Computed properties of MgCdSn2Se4 (P2/m)

MgCdSn2Se4 was modelled from MgCdSn2O4 (Pm; itself made from SnO by substitution) by replacing O by Se.

Method
rev-vdW-DF2: plane-wave DFT (VASP), gave the structure

Computing times, on virtual CPUs of a shared server
Method | k-points | One run
rev-vdW-DF2 (VASP) | 4×6×3 | 5.2 min on 16 CPUs
r2SCAN+rVV10 (VASP) | 4×6×3 | 12 min on 6 CPUs
One run is the wall time to compute the 8-atom cell from scratch, at fixed geometry with those k-points, plus any analysis of its bands, orbitals and charges, which differs between methods.

An atom moved by 1.1 Å as the cell relaxed, so its bonds may not be those that it was built with. The cell's proportions changed by 101% as it relaxed.

Structure
The crystal is monoclinic (P2/m). Its primitive cell in POSCAR format:
MgCdSn2Se4
1.0
6.3063 0 3.3388
0 4.1287 0
5.2722 0 10.4172
Se Mg Cd Sn
4 1 1 2
Direct
0.273 0.5 0.1239
0.711 0 0.1399
0.227 0.5 0.6261
0.789 0 0.6101
0.25 0.5 0.375
0.75 0 0.875
0.25 0.5 0.875
0.75 0 0.375

Mg has 6 Se at 2.80 to 2.81 Å; Cd has 6 Se at 2.85 to 2.87 Å; Sn has 6 Se at 2.98 to 3.04 Å.

Properties
Method | Volume per atom (Å³)
rev-vdW-DF2 | 24.82

It has no band gap in rev-vdW-DF2.